Relaxed structures: NbW2

One point defect at a time was put into NbW2: W-on-Nb antisite; W vacancy (next to 3 Nb and 5 W). The perfect cell has 36 atoms. Its lattice was held, and the atoms relaxed.

NbW2 (P-3m1), relaxed in r2SCAN:
{"group": "P-3m1", "cell": {"a": 4.529, "c": 5.561}, "sites": [["Nb", "2d", "1/3", "2/3", 0.9157], ["W", "2c", 0, 0, 0.253], ["W", "2d", "1/3", "2/3", 0.418]]}

NbW2 (P-3m1), relaxed in PBEsol:
{"group": "P-3m1", "cell": {"a": 4.503, "c": 5.525}, "sites": [["Nb", "2d", "1/3", "2/3", 0.916], ["W", "2c", 0, 0, 0.2525], ["W", "2d", "1/3", "2/3", 0.418]]}

A neutral W-on-Nb antisite in NbW2 (P-3m1), 36-atom cell, relaxed in r2SCAN:
{"group": "P31m", "cell": {"a": 7.844, "c": 11.121}, "sites": [["Nb", "1a", 0, 0, 0.9578], ["Nb", "2b", "1/3", "2/3", 0.4578], ["Nb", "2b", "1/3", "2/3", 0.9579], ["Nb", "3c", 0, 0.3323, 0.5416], ["Nb", "3c", 0, 0.333, 0.0426], ["W", "1a", 0, 0, 0.2105], ["W", "1a", 0, 0, 0.4574], ["W", "1a", 0, 0, 0.7068], ["W", "2b", "1/3", "2/3", 0.2097], ["W", "2b", "1/3", "2/3", 0.7083], ["W", "3c", 0, 0.3326, 0.2916], ["W", "3c", 0, 0.3335, 0.7907], ["W", "3c", 0, 0.6666, 0.1268], ["W", "3c", 0, 0.667, 0.8732], ["W", "3c", 0, 0.6677, 0.6258], ["W", "3c", 0, 0.6688, 0.3744]]}

A neutral W-on-Nb antisite in NbW2 (P-3m1), 36-atom cell, relaxed in PBEsol:
{"group": "P31m", "cell": {"a": 7.8, "c": 11.05}, "sites": [["Nb", "1a", 0, 0, 0.042], ["Nb", "2b", "1/3", "2/3", 0.042], ["Nb", "2b", "1/3", "2/3", 0.542], ["Nb", "3c", 0, 0.3325, 0.4585], ["Nb", "3c", 0, 0.333, 0.9576], ["W", "1a", 0, 0, 0.293], ["W", "1a", 0, 0, 0.5424], ["W", "1a", 0, 0, 0.7897], ["W", "2b", "1/3", "2/3", 0.2916], ["W", "2b", "1/3", "2/3", 0.7904], ["W", "3c", 0, 0.3327, 0.7084], ["W", "3c", 0, 0.3335, 0.2092], ["W", "3c", 0, 0.6665, 0.8735], ["W", "3c", 0, 0.667, 0.1265], ["W", "3c", 0, 0.6676, 0.3744], ["W", "3c", 0, 0.6685, 0.6255]]}

A neutral W vacancy (next to 3 Nb and 5 W) in NbW2 (P-3m1), 36-atom cell, relaxed in r2SCAN:
{"group": "P31m", "cell": {"a": 7.844, "c": 11.121}, "sites": [["Nb", "3c", 0, 0.3334, 0.456], ["Nb", "3c", 0, 0.335, 0.9579], ["Nb", "3c", 0, 0.668, 0.5417], ["Nb", "3c", 0, 0.6782, 0.0459], ["W", "1a", 0, 0, 0.3645], ["W", "1a", 0, 0, 0.6263], ["W", "1a", 0, 0, 0.8707], ["W", "2b", "1/3", "2/3", 0.1269], ["W", "2b", "1/3", "2/3", 0.3735], ["W", "2b", "1/3", "2/3", 0.627], ["W", "2b", "1/3", "2/3", 0.8756], ["W", "3c", 0, 0.3343, 0.7088], ["W", "3c", 0, 0.3354, 0.2086], ["W", "3c", 0, 0.6673, 0.7925], ["W", "3c", 0, 0.6683, 0.2906]]}

A neutral W vacancy (next to 3 Nb and 5 W) in NbW2 (P-3m1), 36-atom cell, relaxed in PBEsol:
{"group": "P31m", "cell": {"a": 7.8, "c": 11.05}, "sites": [["Nb", "3c", 0, 0.333, 0.5438], ["Nb", "3c", 0, 0.3352, 0.0418], ["Nb", "3c", 0, 0.6676, 0.4584], ["Nb", "3c", 0, 0.6777, 0.9545], ["W", "1a", 0, 0, 0.1289], ["W", "1a", 0, 0, 0.374], ["W", "1a", 0, 0, 0.635], ["W", "2b", "1/3", "2/3", 0.1243], ["W", "2b", "1/3", "2/3", 0.3733], ["W", "2b", "1/3", "2/3", 0.6263], ["W", "2b", "1/3", "2/3", 0.8734], ["W", "3c", 0, 0.3342, 0.2911], ["W", "3c", 0, 0.335, 0.7914], ["W", "3c", 0, 0.6674, 0.2075], ["W", "3c", 0, 0.6677, 0.7094]]}
